Relaxed structures: Re2C

One point defect at a time was put into Re2C: C vacancy; Re vacancy; O interstitial. The perfect cell has 24 atoms. Its lattice was held, and the atoms relaxed.

A neutral Re vacancy in Re2C (P63/mmc), 24-atom cell, relaxed in PBEsol (VASP):
{"group": "P3m1", "cell": {"a": 5.677, "c": 9.833}, "sites": [["C", "1a", 0, 0, 0.2439], ["C", "1c", "2/3", "1/3", 0.7442], ["C", "3d", 0.0029, 0.5014, 0.2532], ["C", "3d", 0.167, 0.334, 0.7513], ["Re", "1a", 0, 0, 0.8809], ["Re", "1c", "2/3", "1/3", 0.1117], ["Re", "1c", "2/3", "1/3", 0.3979], ["Re", "3d", 0.0011, 0.5006, 0.8909], ["Re", "3d", 0.005, 0.5025, 0.6084], ["Re", "3d", 0.1614, 0.3229, 0.3926], ["Re", "3d", 0.1682, 0.3365, 0.108]]}

A neutral O interstitial in Re2C (P63/mmc), 24-atom cell, relaxed in r2SCAN (VASP):
{"group": "P-3m1", "cell": {"a": 5.701, "c": 9.861}, "sites": [["C", "2d", "1/3", "2/3", 0.7568], ["C", "6i", 0.1662, 0.3324, 0.2489], ["O", "1b", 0, 0, 0.5], ["Re", "2d", "1/3", "2/3", 0.1062], ["Re", "2d", "1/3", "2/3", 0.3859], ["Re", "6i", 0.1655, 0.331, 0.8936], ["Re", "6i", 0.1799, 0.3597, 0.6109]]}

A neutral O interstitial in Re2C (P63/mmc), 24-atom cell, relaxed in PBEsol (VASP):
{"group": "P-3m1", "cell": {"a": 5.677, "c": 9.833}, "sites": [["C", "2d", "1/3", "2/3", 0.7568], ["C", "6i", 0.1662, 0.3325, 0.2485], ["O", "1b", 0, 0, 0.5], ["Re", "2d", "1/3", "2/3", 0.1064], ["Re", "2d", "1/3", "2/3", 0.3863], ["Re", "6i", 0.1656, 0.3311, 0.8935], ["Re", "6i", 0.1789, 0.3578, 0.6114]]}
